Relaxed structures: Ta3Au

In Ta3Au, one Ta atom in 24 was replaced by Na or Bi. All runs used one cell of 32 atoms, in which the atoms and the lattice relaxed.

Na substituting for Ta in Ta3Au (Pm-3n), 1 in 24, relaxed in r2SCAN (our DFT code):
{"group": "I-4m2", "cell": {"a": 10.426, "c": 10.422}, "sites": [["Au", "8i", 0, 0.2497, 0.1221], ["Au", "8i", 0, 0.2509, 0.6223], ["Na", "2a", 0, 0, 0], ["Ta", "2b", 0, 0, 0.5], ["Ta", "2c", 0, 0.5, 0.25], ["Ta", "2d", 0, 0.5, 0.75], ["Ta", "4e", 0, 0, 0.2559], ["Ta", "4f", 0, 0.5, 0.5006], ["Ta", "16j", 0.1243, 0.2494, 0.3724], ["Ta", "16j", 0.1259, 0.2518, 0.874]]}

Na substituting for Ta in Ta3Au (Pm-3n), 1 in 24, relaxed in PBEsol (our DFT code):
{"group": "I-4m2", "cell": {"a": 10.366, "c": 10.353}, "sites": [["Au", "8i", 0, 0.25, 0.1222], ["Au", "8i", 0, 0.2511, 0.6229], ["Na", "2a", 0, 0, 0], ["Ta", "2b", 0, 0, 0.5], ["Ta", "2c", 0, 0.5, 0.25], ["Ta", "2d", 0, 0.5, 0.75], ["Ta", "4e", 0, 0, 0.2557], ["Ta", "4f", 0, 0.5, 0.5001], ["Ta", "16j", 0.1245, 0.249, 0.3728], ["Ta", "16j", 0.1258, 0.2515, 0.8738]]}

Na substituting for Ta in Ta3Au (Pm-3n), 1 in 24, relaxed in SG4 (VASP):
{"group": "I-4m2", "cell": {"a": 10.374, "c": 10.359}, "sites": [["Au", "8i", 0, 0.2503, 0.1226], ["Au", "8i", 0, 0.2511, 0.6229], ["Na", "2a", 0, 0, 0], ["Ta", "2b", 0, 0, 0.5], ["Ta", "2c", 0, 0.5, 0.25], ["Ta", "2d", 0, 0.5, 0.75], ["Ta", "4e", 0, 0, 0.2552], ["Ta", "4f", 0, 0.5, 0.5002], ["Ta", "16j", 0.1245, 0.249, 0.3729], ["Ta", "16j", 0.1258, 0.2515, 0.8739]]}

Na substituting for Ta in Ta3Au (Pm-3n), 1 in 24, relaxed in HSE06 (our DFT code):
{"group": "I-4m2", "cell": {"a": 10.43, "c": 10.434}, "sites": [["Au", "8i", 0, 0.2486, 0.8724], ["Au", "8i", 0, 0.2489, 0.3716], ["Na", "2d", 0, 0.5, 0.75], ["Ta", "2a", 0, 0, 0], ["Ta", "2b", 0, 0, 0.5], ["Ta", "2c", 0, 0.5, 0.25], ["Ta", "4e", 0, 0, 0.2529], ["Ta", "4f", 0, 0.5, 0.0058], ["Ta", "16j", 0.1237, 0.2511, 0.1211], ["Ta", "16j", 0.1264, 0.2485, 0.6243]]}

Bi substituting for Ta in Ta3Au (Pm-3n), 1 in 24, relaxed in r2SCAN (our DFT code):
{"group": "I-4m2", "cell": {"a": 10.46, "c": 10.483}, "sites": [["Au", "8i", 0, 0.2381, 0.876], ["Au", "8i", 0, 0.2475, 0.3705], ["Bi", "2d", 0, 0.5, 0.75], ["Ta", "2a", 0, 0, 0], ["Ta", "2b", 0, 0, 0.5], ["Ta", "2c", 0, 0.5, 0.25], ["Ta", "4e", 0, 0, 0.2527], ["Ta", "4f", 0, 0.5, 0.0088], ["Ta", "16j", 0.1244, 0.2547, 0.1221], ["Ta", "16j", 0.1261, 0.2482, 0.623]]}

Bi substituting for Ta in Ta3Au (Pm-3n), 1 in 24, relaxed in PBEsol (our DFT code):
{"group": "I-4m2", "cell": {"a": 10.4, "c": 10.414}, "sites": [["Au", "8i", 0, 0.2393, 0.8759], ["Au", "8i", 0, 0.2481, 0.371], ["Bi", "2d", 0, 0.5, 0.75], ["Ta", "2a", 0, 0, 0], ["Ta", "2b", 0, 0, 0.5], ["Ta", "2c", 0, 0.5, 0.25], ["Ta", "4e", 0, 0, 0.2522], ["Ta", "4f", 0, 0.5, 0.009], ["Ta", "16j", 0.1246, 0.2541, 0.1223], ["Ta", "16j", 0.1259, 0.2476, 0.6228]]}

Bi substituting for Ta in Ta3Au (Pm-3n), 1 in 24, relaxed in SG4 (VASP):
{"group": "I-4m2", "cell": {"a": 10.405, "c": 10.42}, "sites": [["Au", "8i", 0, 0.2395, 0.8761], ["Au", "8i", 0, 0.2483, 0.3713], ["Bi", "2d", 0, 0.5, 0.75], ["Ta", "2a", 0, 0, 0], ["Ta", "2b", 0, 0, 0.5], ["Ta", "2c", 0, 0.5, 0.25], ["Ta", "4e", 0, 0, 0.2521], ["Ta", "4f", 0, 0.5, 0.0085], ["Ta", "16j", 0.1246, 0.254, 0.1225], ["Ta", "16j", 0.126, 0.2475, 0.623]]}

Bi substituting for Ta in Ta3Au (Pm-3n), 1 in 24, relaxed in HSE06 (our DFT code):
{"group": "I-4m2", "cell": {"a": 10.46, "c": 10.489}, "sites": [["Au", "8i", 0, 0.2387, 0.8754], ["Au", "8i", 0, 0.2479, 0.3699], ["Bi", "2d", 0, 0.5, 0.75], ["Ta", "2a", 0, 0, 0], ["Ta", "2b", 0, 0, 0.5], ["Ta", "2c", 0, 0.5, 0.25], ["Ta", "4e", 0, 0, 0.2537], ["Ta", "4f", 0, 0.5, 0.0078], ["Ta", "16j", 0.1239, 0.2547, 0.1211], ["Ta", "16j", 0.1266, 0.2481, 0.6233]]}
